Crystal record: Nb5Bi (Cmmm)

The starting structure is a calculated one from the Alexandria database (agm001193860).

Structure relaxed by r2SCAN in our DFT code. Relaxed separately: the hybrid HSE06 (our DFT code), PBEsol (our DFT code) and the machine-learned potential SevenNet-l3i5.

Computing times, on virtual CPUs of a shared AMD EPYC server
Method | k-points | One run
r2SCAN (our DFT code) | 8×8×10 | 55 s on 1 CPU
r2SCAN (GPAW) | 8×8×10 | not given
PBEsol (our DFT code) | 8×8×10 | 35 s on 1 CPU
mBEEF (VASP) | 8×8×10 | not given
r2SCAN+D3(BJ)-ATM (our DFT code) | 8×8×10 | 36 s on 1 CPU
HSE06 (our DFT code) | 7×7×8 | 50 s on 6 CPUs
SevenNet-l3i5 | n/a | under 1 s on 1 CPU
One run is the wall time to compute the 6-atom cell from scratch, at fixed geometry with those k-points, plus any analysis of its bands, orbitals and charges, which differs between methods.

HSE06 tends to make a metal's bands too wide and its moments too large, so a GGA is often nearer to measurement. The density of states is a broadened average over interpolated bands, and can be 20% or more from the value at the Fermi level itself.

Orthorhombic, Cmmm (No. 65), with a = 4.645 Å, b = 13.869 Å, c = 3.542 Å
Nb 2a (0, 0, 0), 4i (0, 0.3244, 0), 4j (0, 0.1631, 1/2)
Bi 2c (0, 1/2, 1/2)

Formation energy (eV/atom): r2SCAN gives 0.023, HSE06 gives −0.035, PBEsol gives 0.039, SevenNet-l3i5 gives 0.128
Volume per atom (Å³): r2SCAN gives 19.02, HSE06 gives 18.75, PBEsol gives 18.51, SevenNet-l3i5 gives 19.28
Bulk modulus (GPa): SevenNet-l3i5 gives 158
Density of states within 0.4 eV of E_F (states/eV per atom): r2SCAN gives 0.76, HSE06 gives 0.57, PBEsol gives 0.83

It has no band gap in r2SCAN, and the states at the Fermi level are mainly Nb d. It has none in HSE06 either.

At 0 K, r2SCAN finds no imaginary vibration at the zone centre, though PBEsol finds almost no stiffness against one strain. In r2SCAN it is unstable against its elements.